Eu2In2O2S3 (C2/m)

The starting structure is that of Sr2Bi2O2Se3 (P21/c), with Sr replaced by Eu, Se replaced by S, and Bi replaced by In.

Method
VASP relaxed the atoms and the lattice in PBE+U, with PBE PAW potentials (O, S, In_d, Eu), a 520 eV cutoff, Gaussian smearing of 0.05 eV, U = 6 eV on Eu f and 3×6×2 k-points along the computed cell's own vectors. The spins are collinear and spin–orbit coupling is left out, so no moment has an orbital part. An atom's moment is the part within a sphere round it, so the atoms' moments needn't add up to the cell's. In a test, a search of spin orders like the one below ended with antiparallel spins for three in four known antiferromagnets, and with parallel ones for seven in eight ferromagnets.

Computing times, on virtual CPUs of a shared Intel Xeon server
Method | k-points | Work | Runs | Total CPU time
PBE+U (VASP) | 3×6×2 | 1 cell of 18 atoms, relaxed | 8 | 20 h
A total includes any relaxation, mostly from another method's geometry, and further runs for band edges, spin states, other properties or references, whose cells and meshes can differ.

The PBE+U formation energy is against the pure elements, each relaxed by the same method. It includes the fitted corrections of Wang et al. (2021) that the Materials Project uses: −0.687 eV for each O and −0.503 eV for each S. In a test on known compounds, such values lay typically 0.05 eV per atom from measured enthalpies, and over 0.18 in one case of ten. It doesn't show whether the crystal is stable against other compounds.

Results
Net spin moment of the 18-atom cell: PBE+U gives 28.00 μB
Formation energy: PBE+U gives −1.900 eV/atom
Volume: PBE+U gives 21.34 Å³ per atom

In PBE+U the state given has parallel spins, and no gap or one of under 0.1 eV. Its spins started with sizes of 7 μB on Eu. The crystal was first relaxed from a start with parallel spins, and two other patterns of signs were then tried at that geometry. The first state is the one given. The nearest other had antiparallel spins that cancel, and lay within 1 meV per atom of Eu of it, above or below. So small a difference leaves the true order open. The relaxation kept the symmetry of the atoms and their starting spins. Any distortions of under 0.02 Å were then averaged out. The crystal started in the space group P21/c and ended in C2/m.

Structure
The crystal is monoclinic (C2/m). Its 18-atom cell in extended XYZ format, in Å:
18
Lattice="9.395 0 0.0442 0 3.9098 0 -7.3534 0 10.4225" pbc="T T T"
O -4.424 1.955 8.346
O 2.789 0 7.332
O 6.466 1.955 2.12
O -0.748 0 3.135
S 1.021 1.955 5.233
S 4.698 0 0.022
S 1.747 1.955 1.489
S 3.972 0 3.766
S 0.295 1.955 8.977
S -1.93 0 6.701
In 4.368 1.955 1.96
In 1.35 0 3.296
In -2.327 1.955 8.507
In 0.692 0 7.171
Eu -1.74 1.955 4.175
Eu 7.458 0 1.081
Eu 3.782 1.955 6.292
Eu -5.417 0 9.386

Spin moments in μB, in the same order of atoms:
PBE+U: −0.05 −0.05 −0.05 −0.05 −0.01 −0.01 0.00 0.00 0.00 0.00 0.01 0.01 0.01 0.01 6.71 6.71 6.71 6.71